Relaxed structures: Sr2In2Al

One point defect at a time was put into Sr2In2Al: Al interstitial; Sr interstitial; H interstitial. The perfect cell has 30 atoms. Its lattice was held, and the atoms relaxed.

Sr2In2Al (C2/m), relaxed in PBEsol:
{"group": "C2/m", "cell": {"a": 11.831, "b": 4.797, "c": 11.886, "beta": 118.01}, "sites": [["Al", "4i", 0.2167, 0.5, 0.3467], ["In", "4i", 0.0173, 0.5, 0.8822], ["In", "4i", 0.1476, 0.5, 0.555], ["Sr", "4i", 0.0074, 0, 0.3338], ["Sr", "4i", 0.1899, 0, 0.1102]]}

A neutral Al interstitial in Sr2In2Al (C2/m), 30-atom cell, relaxed in r2SCAN:
31
Lattice="5.9945 -7.2602 -0.0146 -5.9945 -7.2602 0.0146 5.6267 0 -10.6479" pbc="T T T"
Sr 7.103 -9.331 -9.471
Sr 1.109 -7.609 -9.456
Al 2.582 -4.84 -9.46
Sr 7.232 -4.84 -9.469
In 4.708 -12.1 -9.383
In 4.551 -7.119 -9.422
In 4.551 -2.561 -9.422
Al 0.708 -4.84 -7.397
Sr 3.891 -9.686 -7.091
Sr -2.104 -7.254 -7.076
Al 0.253 -9.713 -6.906
Al 6.248 -7.228 -6.92
Sr 3.999 -4.84 -6.804
In 1.415 -12.1 -5.892
In 1.314 -7.222 -5.934
In 1.314 -2.459 -5.934
In 4.199 -12.1 -4.741
In 4.309 -7.287 -4.669
In 4.309 -2.394 -4.669
Al 5.35 -9.728 -3.74
Al -0.645 -7.212 -3.725
Sr 1.796 -4.84 -3.615
Al 5.492 -4.84 -3.612
Sr 1.774 -9.624 -3.525
Sr 7.769 -7.317 -3.54
Sr -1.535 -4.84 -1.436
In 0.817 -7.189 -1.293
In 0.817 -2.491 -1.293
Sr 4.329 -7.261 -1.153
Sr -1.665 -9.679 -1.138
In 0.948 -12.1 -1.021

A neutral Al interstitial in Sr2In2Al (C2/m), 30-atom cell, relaxed in PBEsol:
31
Lattice="5.9156 -7.195 -0.0156 -5.9156 -7.195 0.0156 5.5549 0 -10.508" pbc="T T T"
In 4.652 -11.992 -9.266
Sr 6.995 -9.237 -9.338
Sr 1.08 -7.552 -9.322
In 4.477 -7.024 -9.291
Al 2.476 -4.797 -9.332
Sr 7.157 -4.797 -9.341
In 4.477 -2.569 -9.291
Al 0.614 -4.797 -7.195
Sr 3.83 -9.575 -7.006
Sr -2.085 -7.213 -6.99
Al 0.259 -9.636 -6.815
Al 6.175 -7.153 -6.831
Sr 3.933 -4.797 -6.719
In 1.34 -7.18 -5.856
In 1.34 -2.413 -5.856
In 1.422 -11.992 -5.807
In 4.26 -11.992 -4.785
In 4.244 -7.215 -4.598
In 4.244 -2.378 -4.598
Al 5.3 -9.624 -3.698
Al -0.615 -7.164 -3.682
Sr 1.781 -4.797 -3.561
Al 5.402 -4.797 -3.56
Sr 1.769 -9.552 -3.475
Sr 7.685 -7.236 -3.491
Sr -1.553 -4.797 -1.45
In 0.806 -7.108 -1.266
In 0.806 -2.485 -1.266
Sr -1.652 -9.584 -1.119
Sr 4.264 -7.205 -1.134
In 0.942 -11.992 -1.044

A neutral Sr interstitial in Sr2In2Al (C2/m), 30-atom cell, relaxed in r2SCAN:
31
Lattice="5.9945 -7.2602 -0.0146 -5.9945 -7.2602 0.0146 5.6267 0 -10.6479" pbc="T T T"
Sr 7.148 -9.111 -9.586
Sr 1.154 -7.83 -9.571
Sr 7.253 -4.84 -9.493
In 4.779 -12.1 -9.381
In 4.594 -7.107 -9.377
In 4.594 -2.573 -9.377
Sr 2.117 -4.84 -9.106
Sr 3.878 -9.635 -7.11
Sr -2.116 -7.306 -7.095
Al 0.301 -9.676 -6.91
Al 6.295 -7.264 -6.925
Al 0.1 -4.84 -6.779
Sr 4.187 -4.84 -6.715
In 1.47 -7.231 -6.042
In 1.47 -2.449 -6.042
In 1.407 -12.1 -5.873
In 4.165 -12.1 -4.763
In 4.347 -7.317 -4.682
In 4.347 -2.363 -4.682
Al 5.416 -9.757 -3.817
Al -0.579 -7.184 -3.803
Sr 1.8 -9.639 -3.558
Sr 7.795 -7.301 -3.573
Sr 1.86 -4.84 -3.645
Al 5.427 -4.84 -3.616
In 0.836 -7.113 -1.373
Sr -1.601 -4.84 -1.386
In 0.836 -2.568 -1.373
In 0.893 -12.1 -1.215
Sr -1.615 -9.669 -1.162
Sr 4.379 -7.271 -1.176

A neutral Sr interstitial in Sr2In2Al (C2/m), 30-atom cell, relaxed in PBEsol:
31
Lattice="5.9156 -7.195 -0.0156 -5.9156 -7.195 0.0156 5.5549 0 -10.508" pbc="T T T"
Sr 7.062 -9.021 -9.471
Sr 1.147 -7.767 -9.456
Sr 7.174 -4.797 -9.365
In 4.712 -11.992 -9.246
In 4.527 -7.027 -9.242
In 4.527 -2.566 -9.242
Sr 2.077 -4.797 -8.958
Sr 3.832 -9.551 -7.018
Sr -2.083 -7.237 -7.003
Al 0.303 -9.584 -6.813
Al 6.219 -7.205 -6.829
Al 0.09 -4.797 -6.649
Sr 4.14 -4.797 -6.622
In 1.491 -7.159 -5.998
In 1.491 -2.434 -5.998
In 1.398 -11.992 -5.814
In 4.07 -11.992 -4.672
In 4.27 -7.254 -4.606
In 4.27 -2.34 -4.606
Al 5.347 -9.679 -3.796
Al -0.569 -7.109 -3.78
Sr 1.847 -4.797 -3.605
Al 5.348 -4.797 -3.572
Sr 1.771 -9.548 -3.514
Sr 7.687 -7.24 -3.53
In 0.832 -7.033 -1.364
Sr -1.594 -4.797 -1.354
In 0.832 -2.56 -1.364
In 0.887 -11.992 -1.198
Sr 4.318 -7.213 -1.158
Sr -1.597 -9.575 -1.143

A neutral H interstitial in Sr2In2Al (C2/m), 30-atom cell, relaxed in r2SCAN:
31
Lattice="5.9945 -7.2602 -0.0146 -5.9945 -7.2602 0.0146 5.6267 0 -10.6479" pbc="T T T"
Sr 7.403 -9.914 -9.476
Sr 1.408 -7.027 -9.462
Sr 7.277 -4.84 -9.488
In 4.708 -12.1 -9.375
In 4.897 -7.454 -9.409
H 2.593 -4.84 -9.407
In 4.897 -2.227 -9.409
Sr 3.81 -4.84 -7.244
Sr 3.822 -9.691 -7.084
Sr -2.172 -7.249 -7.07
Al 0.285 -9.665 -6.969
Al 6.279 -7.275 -6.984
Al 0.224 -4.84 -6.909
In 1.305 -12.1 -5.919
In 1.329 -7.259 -5.899
In 1.329 -2.421 -5.899
In 4.263 -7.249 -4.775
In 4.263 -2.432 -4.775
In 4.262 -12.1 -4.686
Al 5.333 -9.667 -3.682
Al -0.662 -7.273 -3.668
Al 5.303 -4.84 -3.734
Sr 1.775 -9.678 -3.574
Sr 7.769 -7.262 -3.588
Sr 1.769 -4.84 -3.547
In 0.806 -12.1 -1.335
Sr -1.658 -9.703 -1.172
In 0.861 -7.263 -1.25
Sr 4.336 -7.237 -1.187
In 0.861 -2.418 -1.25
Sr -1.739 -4.84 -0.984

A neutral H interstitial in Sr2In2Al (C2/m), 30-atom cell, relaxed in PBEsol:
31
Lattice="5.9156 -7.195 -0.0156 -5.9156 -7.195 0.0156 5.5549 0 -10.508" pbc="T T T"
Sr 7.305 -9.806 -9.354
Sr 7.181 -4.797 -9.365
In 4.642 -11.992 -9.257
In 4.814 -7.371 -9.28
Sr 1.389 -6.982 -9.338
H 2.537 -4.797 -9.293
In 4.814 -2.223 -9.28
Sr 3.766 -4.797 -7.141
Sr 3.777 -9.607 -6.991
Sr -2.138 -7.182 -6.975
Al 0.288 -9.581 -6.86
Al 6.204 -7.208 -6.876
Al 0.239 -4.797 -6.82
In 1.318 -11.992 -5.843
In 1.333 -7.193 -5.826
In 1.333 -2.401 -5.826
In 4.192 -7.184 -4.706
In 4.192 -2.409 -4.706
In 4.191 -11.992 -4.622
Al 5.236 -4.797 -3.695
Al 5.26 -9.58 -3.647
Al -0.656 -7.208 -3.631
Sr 1.753 -9.592 -3.522
Sr 7.669 -7.196 -3.538
Sr 1.747 -4.797 -3.499
In 0.806 -11.992 -1.307
Sr -1.642 -9.614 -1.159
In 0.858 -7.199 -1.237
Sr 4.274 -7.174 -1.175
In 0.858 -2.394 -1.237
Sr -1.713 -4.797 -0.978
